Computed properties of Au2ScGaO4 (P-3m1)

Au2ScGaO4 was built from Cu2InGaO4 (P-3m1; itself made from CuInO2 by substitution) by replacing In by Sc, then replacing Cu by Au.

Structure relaxed by PBE in the program VASP. Also run on that structure: the hybrid HSE06 (our DFT code). Relaxed separately: the machine-learned potential MACE-MPA-0 and r2SCAN (our DFT code).

Computing times, on virtual CPUs of a shared Intel Xeon (Granite Rapids) server
Method | k-points | One run
PBE (VASP) | 8×8×2 | not given
r2SCAN (our DFT code) | 8×8×2 | 11 s on 1 CPU
HSE06 (our DFT code) | 5×5×1 | 31 s on 1 CPU
MACE-MPA-0 | n/a | under 1 s on 1 CPU
One run is the wall time to compute the 8-atom cell from scratch, at fixed geometry with those k-points, plus any analysis of its bands, orbitals and charges, which differs between methods.

Property | PBE | HSE06 | MACE-MPA-0 | r2SCAN
Band gap (eV) | 0.10 | 1.27 | n/a | 0.60
Formation energy (eV/atom) | −1.673 | n/a | −1.777 | −1.856
Volume per atom (Å³) | 13.37 | n/a | 13.47 | 12.90
Bulk modulus (GPa) | 140 | n/a | 121 | 161
Harmonic-mean electron mass (m_e) | n/a | n/a | n/a | 0.422
Harmonic-mean hole mass (m_e) | n/a | n/a | n/a | 0.40
Shear modulus (GPa) | 47 | n/a | 44 | 50
Debye temperature from elasticity (K) | 323 | n/a | 312 | 332
Highest TO phonon at Γ (cm⁻¹) | 664 | n/a | 620 | 700

At 0 K, PBE finds no imaginary vibration at the zone centre.

data_Au2ScGaO4
_symmetry_space_group_name_H-M 'P-3m1'
_symmetry_Int_Tables_number 164
_cell_length_a 3.161
_cell_length_b 3.161
_cell_length_c 12.36
_cell_angle_alpha 90
_cell_angle_beta 90
_cell_angle_gamma 120
loop_
_atom_site_label
_atom_site_fract_x
_atom_site_fract_y
_atom_site_fract_z
O1 0.6667 0.3333 0.0851
O2 0.6667 0.3333 0.4219
Au1 0.6667 0.3333 0.2526
Ga1 0 0 0.5
Sc1 0 0 0

Sc has 6 O at 2.11 Å; Ga has 6 O at 2.06 Å.